Relaxed structures: TaMo

Films of TaMo with (100) faces were cut to different thicknesses. Each has the bulk's composition, and bare surfaces. The in-plane lattice was held at the bulk's, and all atoms relaxed.

TaMo (P4/nmm), relaxed in r2SCAN:
{"group": "P4/nmm", "origin": 2, "cell": {"a": 3.209, "c": 12.956}, "sites": [["Mo", "2c", 0.25, 0.25, 0.1904], ["Mo", "2c", 0.25, 0.25, 0.4428], ["Ta", "2c", 0.25, 0.25, 0.6866], ["Ta", "2c", 0.25, 0.25, 0.9312]]}

TaMo (P4/nmm), relaxed in PBEsol:
{"group": "P4/nmm", "origin": 2, "cell": {"a": 3.186, "c": 12.879}, "sites": [["Mo", "2c", 0.25, 0.25, 0.1903], ["Mo", "2c", 0.25, 0.25, 0.4424], ["Ta", "2c", 0.25, 0.25, 0.6864], ["Ta", "2c", 0.25, 0.25, 0.9317]]}

The (100) surface of TaMo (P4/nmm), 4.8 Å film, relaxed in r2SCAN:
12
Lattice="3.2089 0 0 0 12.956 0 0 0 16.1859" pbc="T T F"
Ta 1.604 4.146 6.544
Ta 1.604 1.053 6.631
Mo 1.604 6.995 6.57
Mo 1.604 10.479 6.942
Mo 0 2.567 8.093
Mo 0 5.65 8.093
Ta 0 8.598 8.093
Ta 0 12.325 8.093
Mo 1.604 10.479 9.244
Ta 1.604 1.053 9.555
Ta 1.604 4.146 9.641
Mo 1.604 6.995 9.616

The (100) surface of TaMo (P4/nmm), 4.8 Å film, relaxed in PBEsol:
12
Lattice="3.186 0 0 0 12.8793 0 0 0 16.1859" pbc="T T F"
Ta 1.593 4.111 6.549
Ta 1.593 1.04 6.628
Mo 1.593 6.964 6.587
Mo 1.593 10.423 6.939
Mo 0 2.547 8.093
Mo 0 5.612 8.093
Ta 0 8.554 8.093
Ta 0 12.258 8.093
Mo 1.593 10.423 9.247
Ta 1.593 1.04 9.558
Ta 1.593 4.111 9.636
Mo 1.593 6.964 9.598

The (100) surface of TaMo (P4/nmm), 6.4 Å film, relaxed in r2SCAN:
16
Lattice="3.2089 0 0 0 12.956 0 0 0 17.7788" pbc="T T F"
Ta 1.604 4.129 6.536
Mo 1.604 6.741 6.573
Mo 1.604 10.545 6.573
Ta 1.604 1.14 6.687
Ta 0 8.908 7.86
Ta 0 12.087 8.004
Mo 0 2.509 8.159
Mo 0 5.668 8.179
Mo 1.604 7.288 9.599
Mo 1.604 10.447 9.619
Ta 1.604 0.869 9.775
Ta 1.604 4.048 9.919
Ta 0 11.816 11.091
Mo 0 2.411 11.206
Mo 0 6.215 11.206
Ta 0 8.827 11.242

The (100) surface of TaMo (P4/nmm), 6.4 Å film, relaxed in PBEsol:
16
Lattice="3.186 0 0 0 12.8793 0 0 0 17.7788" pbc="T T F"
Ta 1.593 4.083 6.542
Mo 1.593 6.711 6.594
Mo 1.593 10.496 6.576
Ta 1.593 1.179 6.686
Ta 0 8.84 7.845
Ta 0 12.035 7.999
Mo 0 2.502 8.199
Mo 0 5.624 8.194
Mo 1.593 7.255 9.585
Mo 1.593 10.378 9.58
Ta 1.593 0.844 9.78
Ta 1.593 4.039 9.933
Ta 0 11.7 11.093
Mo 0 2.384 11.203
Mo 0 6.168 11.184
Ta 0 8.796 11.237

The (100) surface of TaMo (P4/nmm), 8.0 Å film, relaxed in r2SCAN:
20
Lattice="3.2089 0 0 0 12.956 0 0 0 19.3717" pbc="T T F"
Ta 1.604 4.214 6.528
Ta 1.604 0.985 6.637
Mo 1.604 6.932 6.602
Mo 1.604 10.524 6.695
Mo 0 2.487 8.011
Ta 0 8.893 8.031
Ta 0 12.097 8.048
Mo 0 5.708 8.127
Ta 1.604 0.878 9.686
Ta 1.604 4.008 9.686
Mo 1.604 7.24 9.686
Mo 1.604 10.506 9.686
Mo 0 5.708 11.245
Ta 0 8.893 11.341
Ta 0 12.097 11.323
Mo 0 2.487 11.36
Ta 1.604 0.985 12.735
Mo 1.604 10.524 12.677
Ta 1.604 4.214 12.844
Mo 1.604 6.932 12.769

The (100) surface of TaMo (P4/nmm), 8.0 Å film, relaxed in PBEsol:
20
Lattice="3.186 0 0 0 12.8793 0 0 0 19.3717" pbc="T T F"
Ta 1.593 0.97 6.64
Ta 1.593 4.159 6.561
Mo 1.593 6.954 6.649
Mo 1.593 10.46 6.708
Mo 0 2.465 8.024
Ta 0 8.831 8.042
Mo 0 5.67 8.129
Ta 0 12.025 8.053
Ta 1.593 0.864 9.686
Ta 1.593 3.994 9.686
Mo 1.593 7.201 9.686
Mo 1.593 10.436 9.686
Mo 0 5.67 11.243
Mo 0 2.465 11.348
Ta 0 8.831 11.33
Ta 0 12.025 11.319
Ta 1.593 0.97 12.732
Mo 1.593 6.954 12.722
Mo 1.593 10.46 12.664
Ta 1.593 4.159 12.811

The (100) surface of TaMo (P4/nmm), 9.6 Å film, relaxed in r2SCAN:
24
Lattice="3.2089 0 0 0 12.956 0 0 0 20.9647" pbc="T T F"
Ta 1.604 4.204 6.53
Ta 1.604 1.041 6.627
Mo 1.604 6.849 6.583
Mo 1.604 10.517 6.616
Mo 0 2.501 8.044
Ta 0 8.904 7.981
Ta 0 12.089 8.019
Mo 0 5.691 8.17
Mo 1.604 10.518 9.64
Ta 1.604 0.895 9.663
Ta 1.604 4.033 9.741
Mo 1.604 7.224 9.661
Ta 0 8.923 11.224
Mo 0 2.438 11.324
Mo 0 5.732 11.304
Ta 0 12.061 11.301
Mo 1.604 7.265 12.794
Ta 1.604 0.867 12.946
Mo 1.604 10.455 12.921
Ta 1.604 4.052 12.984
Mo 0 2.439 14.349
Ta 0 11.915 14.338
Mo 0 6.107 14.382
Ta 0 8.752 14.435

The (100) surface of TaMo (P4/nmm), 9.6 Å film, relaxed in PBEsol:
24
Lattice="3.186 0 0 0 12.8793 0 0 0 20.9647" pbc="T T F"
Ta 1.593 4.175 6.544
Ta 1.593 1.052 6.637
Mo 1.593 6.832 6.616
Mo 1.593 10.456 6.637
Ta 0 8.845 7.987
Ta 0 12.03 8.031
Mo 0 2.491 8.07
Mo 0 5.653 8.188
Mo 1.593 10.456 9.635
Ta 1.593 0.888 9.669
Ta 1.593 4.016 9.744
Mo 1.593 7.183 9.659
Ta 0 8.863 11.221
Mo 0 2.423 11.33
Mo 0 5.696 11.306
Ta 0 11.992 11.295
Mo 1.593 7.226 12.776
Ta 1.593 0.849 12.934
Mo 1.593 10.388 12.895
Ta 1.593 4.034 12.978
Mo 0 2.423 14.327
Mo 0 6.048 14.348
Ta 0 11.828 14.327
Ta 0 8.704 14.421
